Relaxed structures: PdNi2Sn4

One point defect at a time was put into PdNi2Sn4: Sn-on-Pd antisite; Sn vacancy (10-fold site); Sn interstitial. The perfect cell has 28 atoms. Its lattice was held, and the atoms relaxed.

PdNi2Sn4 (R-3m), relaxed in r2SCAN+rVV10:
{"group": "R-3m", "cell": {"a": 4.134, "c": 26.705}, "sites": [["Ni", "6c", 0, 0, 0.0988], ["Pd", "3a", 0, 0, 0], ["Sn", "6c", 0, 0, 0.2004], ["Sn", "6c", 0, 0, 0.385]]}

A neutral Sn-on-Pd antisite in PdNi2Sn4 (R-3m), 28-atom cell, relaxed in r2SCAN:
{"group": "R-3m", "cell": {"a": 8.305, "c": 26.813}, "sites": [["Ni", "6c", 0, 0, 0.0946], ["Ni", "18h", 0.002, 0.501, 0.8991], ["Pd", "9e", 0, 0.5, 0], ["Sn", "3a", 0, 0, 0], ["Sn", "6c", 0, 0, 0.1959], ["Sn", "6c", 0, 0, 0.3857], ["Sn", "18h", 0.0008, 0.5004, 0.2019], ["Sn", "18h", 0.0247, 0.5124, 0.3884]]}

A neutral Sn-on-Pd antisite in PdNi2Sn4 (R-3m), 28-atom cell, relaxed in PBEsol:
{"group": "R-3m", "cell": {"a": 8.265, "c": 26.666}, "sites": [["Ni", "6c", 0, 0, 0.0945], ["Ni", "18h", 0.0018, 0.5009, 0.8993], ["Pd", "9e", 0, 0.5, 0], ["Sn", "3a", 0, 0, 0], ["Sn", "6c", 0, 0, 0.196], ["Sn", "6c", 0, 0, 0.3851], ["Sn", "18h", 0.0007, 0.5004, 0.2019], ["Sn", "18h", 0.0251, 0.5126, 0.3878]]}

A neutral Sn vacancy (10-fold site) in PdNi2Sn4 (R-3m), 28-atom cell, relaxed in r2SCAN:
{"group": "R3m", "cell": {"a": 8.305, "c": 26.813}, "sites": [["Ni", "3a", 0, 0, 0.0931], ["Ni", "3a", 0, 0, 0.8994], ["Ni", "9b", 0.0017, 0.5008, 0.0993], ["Ni", "9b", 0.1733, 0.3467, 0.2362], ["Pd", "3a", 0, 0, 0.996], ["Pd", "9b", 0.0113, 0.5056, 0.0006], ["Sn", "3a", 0, 0, 0.393], ["Sn", "3a", 0, 0, 0.6195], ["Sn", "3a", 0, 0, 0.7986], ["Sn", "9b", 0.0006, 0.5003, 0.1985], ["Sn", "9b", 0.0262, 0.5131, 0.8047], ["Sn", "9b", 0.1673, 0.3346, 0.7162], ["Sn", "9b", 0.1696, 0.3391, 0.9445]]}

A neutral Sn vacancy (10-fold site) in PdNi2Sn4 (R-3m), 28-atom cell, relaxed in PBEsol:
{"group": "R3m", "cell": {"a": 8.265, "c": 26.666}, "sites": [["Ni", "3a", 0, 0, 0.1005], ["Ni", "3a", 0, 0, 0.9076], ["Ni", "9b", 0.0121, 0.506, 0.0969], ["Ni", "9b", 0.1678, 0.3355, 0.2341], ["Pd", "3a", 0, 0, 0.0043], ["Pd", "9b", 0.1724, 0.3448, 0.3326], ["Sn", "3a", 0, 0, 0.2015], ["Sn", "3a", 0, 0, 0.3804], ["Sn", "3a", 0, 0, 0.6077], ["Sn", "9b", 0.0011, 0.5005, 0.6177], ["Sn", "9b", 0.0065, 0.5033, 0.3884], ["Sn", "9b", 0.1673, 0.3346, 0.1346], ["Sn", "9b", 0.1807, 0.3614, 0.5285]]}

A neutral Sn interstitial in PdNi2Sn4 (R-3m), 28-atom cell, relaxed in r2SCAN:
29
Lattice="-4.1526 7.1925 0 -4.1526 -7.1925 0 4.1526 -2.3975 8.9378" pbc="T T T"
Pd -1.894 1.093 1.052
Sn -3.994 -4.555 1.429
Sn -2.204 -1.456 1.429
Sn -4.188 2.418 1.354
Sn -5.992 -1.335 1.504
Ni 0.097 -0.056 2.533
Ni -1.997 -3.642 2.686
Ni -4.053 -0.052 2.679
Ni -1.982 3.536 2.679
Sn -1.994 -6.043 3.488
Sn 0.084 -2.444 3.488
Sn -4.08 -2.439 3.668
Sn -2.027 1.17 3.666
Sn 0.076 -0.044 5.214
Sn -2.004 -3.638 5.361
Sn -4.106 -0.033 5.397
Sn -2.024 3.572 5.397
Ni -2.033 -6.029 6.174
Ni 0.052 -2.418 6.174
Ni -2.016 1.164 6.213
Ni -4.091 -2.433 6.339
Sn 2.002 -1.156 7.33
Sn -1.865 -1.14 7.398
Sn 0.055 2.185 7.398
Sn 0.048 -4.822 7.476
Pd -2.023 -5.931 8.875
Sn -3.943 -2.519 8.876
Pd -0.028 -2.475 8.875
Pd -2.012 1.162 8.853

A neutral Sn interstitial in PdNi2Sn4 (R-3m), 28-atom cell, relaxed in PBEsol:
29
Lattice="-4.1325 7.1577 0 -4.1325 -7.1577 0 4.1325 -2.3859 8.8888" pbc="T T T"
Pd -1.89 1.091 1.064
Sn -4.173 2.409 1.328
Sn -3.974 -4.528 1.405
Sn -2.198 -1.452 1.405
Sn -5.955 -1.334 1.482
Ni 0.093 -0.054 2.518
Ni -1.986 -3.625 2.666
Ni -4.026 -0.047 2.654
Ni -1.972 3.51 2.654
Sn -1.983 -6.015 3.465
Sn 0.085 -2.433 3.465
Sn -4.061 -2.427 3.646
Sn -2.015 1.164 3.656
Sn 0.079 -0.046 5.188
Sn -1.995 -3.62 5.333
Sn -4.088 -0.036 5.37
Sn -2.013 3.558 5.37
Ni -2.021 -5.998 6.147
Ni 0.052 -2.409 6.147
Ni -2.008 1.159 6.184
Ni -4.07 -2.422 6.311
Sn 1.989 -1.149 7.304
Sn 0.043 -4.797 7.449
Sn -1.854 -1.135 7.366
Sn 0.056 2.173 7.366
Pd -2.019 -5.911 8.825
Sn -3.926 -2.505 8.833
Pd -0.023 -2.454 8.825
Pd -2.004 1.157 8.799

A neutral Sn interstitial in PdNi2Sn4 (R-3m), 28-atom cell, relaxed in r2SCAN+rVV10:
29
Lattice="-4.1343 7.1609 0 -4.1343 -7.1609 0 4.1343 -2.387 8.9016" pbc="T T T"
Pd -1.887 1.09 1.048
Sn -4.171 2.408 1.348
Sn -3.974 -4.538 1.421
Sn -2.192 -1.451 1.421
Sn -5.967 -1.329 1.498
Ni 0.094 -0.054 2.523
Ni -1.987 -3.627 2.676
Ni -4.033 -0.049 2.666
Ni -1.974 3.518 2.666
Sn -1.986 -6.017 3.475
Sn 0.083 -2.433 3.475
Sn -4.062 -2.429 3.651
Sn -2.016 1.164 3.653
Sn 0.075 -0.044 5.195
Sn -1.996 -3.621 5.339
Sn -4.088 -0.034 5.373
Sn -2.015 3.557 5.373
Ni -2.023 -6.002 6.151
Ni 0.052 -2.408 6.151
Ni -2.008 1.159 6.189
Ni -4.074 -2.422 6.315
Sn 1.995 -1.152 7.3
Sn 0.048 -4.802 7.446
Sn -1.859 -1.136 7.368
Sn 0.054 2.178 7.368
Pd -2.016 -5.904 8.838
Sn -3.924 -2.508 8.842
Pd -0.029 -2.463 8.838
Pd -2.003 1.156 8.817
